Crystal record: Ba2GeO2S2 (P21/m)

The starting structure is a calculated one from the Open Quantum Materials Database.

Method
HSE06: hybrid DFT, gave the structure
r2SCAN: meta-GGA DFT, relaxed for itself
MACE-MPA-0+D3(BJ): machine-learned potential, relaxed for itself

Computing times, on virtual CPUs of a shared AMD EPYC server
Method | k-points | One run
HSE06 | 4×4×3 | 2.1 min on 2 CPUs
r2SCAN | 4×4×3 | 66 s on 1 CPU
r2SCAN+D3(BJ) | 4×4×3 | 41 s on 1 CPU
MACE-MPA-0+D3(BJ) | n/a | under 1 s on 1 CPU
One run is the wall time to compute the 14-atom cell from scratch, at fixed geometry with those k-points, plus any analysis of its bands, orbitals and charges, which differs between methods.

The formation energy's elemental references include the S8 molecule.

Structure
data_Ba2GeO2S2
_symmetry_space_group_name_H-M 'P21/m'
_symmetry_Int_Tables_number 11
_cell_length_a 6.672
_cell_length_b 6.191
_cell_length_c 8.069
_cell_angle_alpha 90
_cell_angle_beta 108.05
_cell_angle_gamma 90
loop_
_atom_site_label
_atom_site_fract_x
_atom_site_fract_y
_atom_site_fract_z
O1 0.0576 0.0241 0.7508
S1 0.4117 0.25 0.6178
S2 0.3771 0.25 0.0838
Ge1 0.2279 0.25 0.8003
Ba1 0.1878 0.75 0.0301
Ba2 0.7884 0.25 0.4496

Ge has 2 O at 1.77 and 2 S at 2.19 Å.

Stability
At 0 K, PBEsol in a DFT program finds no imaginary vibration at the zone centre.

Properties
Property | Method and value
Band gap (eV) | HSE06 gives 4.10, r2SCAN gives 3.30
Formation energy (eV/atom) | HSE06 gives −2.087, r2SCAN gives −2.222, MACE-MPA-0+D3(BJ) gives −2.123
Volume per atom (Å³) | HSE06 gives 22.64, r2SCAN gives 22.55, MACE-MPA-0+D3(BJ) gives 22.49
Bulk modulus (GPa) | MACE-MPA-0+D3(BJ) gives 43
Harmonic-mean electron mass (m_e) | r2SCAN gives 0.608
Shear modulus (GPa) | MACE-MPA-0+D3(BJ) gives 19